Computed properties of Rb2SeI6 (Fm-3m)

Rb2SeI6 was modelled from Rb2SeCl6 (Fm-3m) by replacing Cl by I.

Method
HSE06: hybrid DFT (VASP), gave the structure
r2SCAN: meta-GGA DFT (VASP), relaxed for itself
PET-MAD-S 1.6: machine-learned potential, relaxed for itself

Computing times, on virtual CPUs of a shared Intel Xeon server
Method | k-points | One run
HSE06 (VASP) | 2×2×2 | not given
r2SCAN (VASP) | 4×4×4 | not given
SCAN (GPAW) | 4×4×4 | 3.4 min on 2 CPUs
TASK (GPAW) | 4×4×4 | 2.6 min on 2 CPUs
HSEsol (VASP) | 2×2×2 | not given
PET-MAD-S 1.6 | n/a | under 1 s on 1 CPU
One run is the wall time to compute the 9-atom cell from scratch, at fixed geometry with those k-points, plus any analysis of its bands, orbitals and charges, which differs between methods. Semilocal runs correct the energies, forces and stresses of HSE06 (VASP) and HSEsol (VASP) for a coarse k-mesh, and a single run's time leaves them out.

Spin-orbit coupling is left out of the properties listed below, though the crystal holds I. The formation energy's elemental references include the I2 molecule. The HSE06 k-mesh is coarse, which can put its gap about 0.05 eV off.

Structure
The crystal is cubic (Fm-3m). Its primitive cell in extended XYZ format, in Å:
9
Lattice="0 5.7812 5.7812 5.7812 0 5.7812 5.7812 5.7812 0" pbc="T T T"
I 2.794 5.781 5.781
I 8.768 5.781 5.781
I 5.781 2.794 5.781
I 5.781 8.768 5.781
I 5.781 5.781 2.794
I 5.781 5.781 8.768
Se 0 0 0
Rb 2.891 2.891 2.891
Rb 8.672 8.672 8.672

Stability
At 0 K, PBEsol in the program VASP finds a vibration that is very soft or unstable.

Properties
Band gap (eV): HSE06 gives 1.61, r2SCAN gives 0.90
Formation energy (eV/atom): HSE06 gives −0.789, r2SCAN gives −0.938, PET-MAD-S 1.6 gives −0.936
Volume per atom (Å³): HSE06 gives 42.94, r2SCAN gives 42.33, PET-MAD-S 1.6 gives 41.81
Bulk modulus (GPa): HSE06 gives 9, r2SCAN gives 12, PET-MAD-S 1.6 gives 11
Harmonic-mean electron mass (m_e): HSE06 gives 0.272, r2SCAN gives 0.246

In HSE06 the gap is indirect; the valence edge is mainly I p; the conduction edge is mainly Se p and I p. Local-orbital vdW-DF-C09 in the program SIESTA disagrees on the band gap, giving 0.12 eV.